Relaxed structures: Fe2PtNi3

Films of Fe2PtNi3 with (110) faces were cut to different thicknesses. Each has the bulk's composition, and bare surfaces. The in-plane lattice was held at the bulk's, and all atoms relaxed.

The (110) surface of Fe2PtNi3 (P4/mmm), 3.6 Å film, spin-polarized, relaxed in PBEsol (VASP):
12
Lattice="10.5751 0 0 0 3.6268 0 0 0 14.8133" pbc="T T F"
Pt 5.288 1.813 6.44
Fe 1.721 1.813 6.543
Fe 8.854 1.813 6.543
Ni 0 0 6.622
Ni 3.428 0 6.627
Ni 7.147 0 6.627
Ni 0 1.813 8.191
Ni 3.428 1.813 8.186
Ni 7.147 1.813 8.186
Fe 1.721 0 8.271
Fe 8.854 0 8.271
Pt 5.288 0 8.374

The (110) surface of Fe2PtNi3 (P4/mmm), 5.4 Å film, spin-polarized, relaxed in PBEsol (VASP):
18
Lattice="10.5751 0 0 0 3.6268 0 0 0 16.6266" pbc="T T F"
Pt 5.288 1.813 6.403
Ni 0 0 6.626
Ni 3.399 0 6.619
Ni 7.176 0 6.619
Fe 1.741 1.813 6.594
Fe 8.834 1.813 6.594
Fe 1.694 0 8.313
Pt 5.288 0 8.313
Fe 8.881 0 8.313
Ni 0 1.813 8.313
Ni 3.422 1.813 8.313
Ni 7.153 1.813 8.313
Ni 0 0 10
Ni 3.399 0 10.007
Ni 7.176 0 10.007
Fe 1.741 1.813 10.033
Fe 8.834 1.813 10.033
Pt 5.288 1.813 10.224

The (110) surface of Fe2PtNi3 (P4/mmm), 7.3 Å film, spin-polarized, relaxed in PBEsol (VASP):
24
Lattice="10.5751 0 0 0 3.6268 0 0 0 18.4399" pbc="T T F"
Pt 5.288 1.813 6.364
Ni 3.38 0 6.63
Ni 7.195 0 6.63
Fe 1.714 1.813 6.612
Fe 8.861 1.813 6.612
Ni 0 0 6.677
Pt 5.288 0 8.267
Ni 0 1.813 8.334
Ni 3.414 1.813 8.298
Ni 7.161 1.813 8.298
Fe 1.712 0 8.356
Fe 8.863 0 8.356
Ni 0 0 10.106
Ni 3.414 0 10.142
Ni 7.161 0 10.142
Fe 1.712 1.813 10.084
Fe 8.863 1.813 10.084
Pt 5.288 1.813 10.173
Fe 1.714 0 11.828
Fe 8.861 0 11.828
Ni 0 1.813 11.763
Ni 3.38 1.813 11.81
Ni 7.195 1.813 11.81
Pt 5.288 0 12.076
